Relaxed structures: NiGaSn

In NiGaSn, every Ni atom was replaced by Co, Cu or Au. Each began in the structure of NiGaSn, and the atoms and the lattice relaxed within its symmetry.

NiGaSn (F-43m), relaxed in MS-B86bl (VASP):
{"group": "F-43m", "cell": {"a": 5.914}, "sites": [["Ga", "4c", 0.25, 0.25, 0.25], ["Ni", "4a", 0, 0, 0], ["Sn", "4d", 0.25, 0.25, 0.75]]}

NiGaSn (F-43m), relaxed in WC (SIESTA):
{"group": "F-43m", "cell": {"a": 5.93}, "sites": [["Ga", "4c", 0.25, 0.25, 0.25], ["Ni", "4a", 0, 0, 0], ["Sn", "4d", 0.25, 0.25, 0.75]]}

CoGaSn (F-43m), relaxed in MS-B86bl (VASP):
{"group": "F-43m", "cell": {"a": 5.877}, "sites": [["Co", "4a", 0, 0, 0], ["Ga", "4c", 0.25, 0.25, 0.25], ["Sn", "4d", 0.25, 0.25, 0.75]]}

CuGaSn (F-43m), relaxed in MS-B86bl (VASP):
{"group": "F-43m", "cell": {"a": 6.105}, "sites": [["Cu", "4a", 0, 0, 0], ["Ga", "4c", 0.25, 0.25, 0.25], ["Sn", "4d", 0.25, 0.25, 0.75]]}

AuGaSn (F-43m), relaxed in PBEsol (VASP):
{"group": "F-43m", "cell": {"a": 6.398}, "sites": [["Au", "4a", 0, 0, 0], ["Ga", "4c", 0.25, 0.25, 0.25], ["Sn", "4d", 0.25, 0.25, 0.75]]}

AuGaSn (F-43m), relaxed in LDA (ABINIT):
{"group": "F-43m", "cell": {"a": 6.339}, "sites": [["Au", "4a", 0, 0, 0], ["Ga", "4c", 0.25, 0.25, 0.25], ["Sn", "4d", 0.25, 0.25, 0.75]]}

AuGaSn (F-43m), relaxed in MS-B86bl (VASP):
{"group": "F-43m", "cell": {"a": 6.41}, "sites": [["Au", "4a", 0, 0, 0], ["Ga", "4c", 0.25, 0.25, 0.25], ["Sn", "4d", 0.25, 0.25, 0.75]]}

AuGaSn (F-43m), relaxed in WC (SIESTA):
{"group": "F-43m", "cell": {"a": 6.455}, "sites": [["Au", "4a", 0, 0, 0], ["Ga", "4c", 0.25, 0.25, 0.25], ["Sn", "4d", 0.25, 0.25, 0.75]]}

CuGaSn (F-43m), held on the lattice of NiGaSn, relaxed in MS-B86bl (VASP):
{"group": "F-43m", "cell": {"a": 5.914}, "sites": [["Cu", "4a", 0, 0, 0], ["Ga", "4c", 0.25, 0.25, 0.25], ["Sn", "4d", 0.25, 0.25, 0.75]]}
